Relaxed structures: Mg2ZnO3

The amount of In in Mg2ZnO3 was varied, by putting it in place of one Zn atom in cells of 48 and 24 atoms. In each cell the atoms and the lattice relaxed.

In substituting for Zn in Mg2ZnO3 (P2/m), 12.5% In, relaxed in LDA (VASP):
48
Lattice="-5.1697 -5.9743 -0.0021 -5.1697 5.9743 -0.0021 5.1667 0 -7.3127" pbc="T T T"
O -2.558 -3.03 -7.285
O 2.573 -2.982 -7.31
O -2.558 0.043 -7.285
O 2.573 -0.005 -7.31
O -0.046 4.481 -7.284
Zn -1.717 -4.495 -6.064
Mg 0.864 -2.988 -6.109
Mg -4.314 0.026 -6.074
Mg 0.864 0 -6.109
Zn -1.717 1.508 -6.064
Mg 0.855 2.961 -6.072
Zn -1.75 4.481 -6.062
Zn -1.698 -1.494 -6.037
O -3.47 -1.494 -4.868
O 1.699 -1.494 -4.857
O -3.474 1.495 -4.859
O 1.696 1.492 -4.857
O -0.843 -2.991 -4.843
O -6.01 0.004 -4.843
O -0.843 0.004 -4.843
O -0.841 2.983 -4.841
Mg -2.577 -5.95 -3.697
Mg -2.588 -2.987 -3.661
Mg -5.156 -1.494 -3.67
Mg -0.026 -1.494 -3.689
Mg -2.588 0 -3.661
Mg -5.177 1.49 -3.665
Mg -0.008 1.498 -3.663
Mg -2.577 2.963 -3.697
O -4.327 -2.987 -2.482
O -6.837 -1.494 -2.485
O -1.704 -1.494 -2.455
O -4.327 0 -2.482
O 0.816 0.016 -2.503
O -6.878 1.486 -2.458
O -1.709 1.501 -2.456
O -4.354 2.971 -2.505
Zn -3.445 -4.433 -1.244
Mg -5.992 -3.01 -1.209
Zn -3.446 -1.494 -1.244
Mg -5.992 0.023 -1.209
Mg -0.913 0.018 -1.205
Zn -3.445 1.446 -1.244
Mg -6.082 2.969 -1.207
In -3.439 4.481 -1.228
O -5.159 -4.493 -0.008
O -5.172 -1.494 -0.007
O -5.159 1.506 -0.008

In substituting for Zn in Mg2ZnO3 (P2/m), 25% In, relaxed in LDA (VASP):
24
Lattice="5.2144 3.0092 0.002 -5.2144 3.0092 -0.002 0.0028 -3.0092 7.3779" pbc="T T T"
O -0.044 4.514 0.041
O 2.638 2.957 0.052
O -2.576 3.061 0.05
Mg 0.866 0.022 1.25
Mg 0.866 2.987 1.25
Zn -1.717 1.505 1.271
Zn 3.476 1.505 1.295
O -0.846 0.014 2.495
O -3.497 1.505 2.457
O 1.704 1.505 2.499
O -0.846 2.996 2.495
Mg -2.6 0.019 3.649
Mg -2.6 2.99 3.649
Mg -0.021 1.505 3.668
Mg 0.001 4.514 3.653
O 0.821 -0.032 4.835
O 0.821 3.042 4.835
O -1.718 1.505 4.903
O 3.544 1.505 4.857
Zn -3.472 1.505 6.122
In 1.751 1.505 6.14
Mg -0.871 0.002 6.162
Mg 4.344 -0.002 6.164
O 0.005 -1.505 7.368
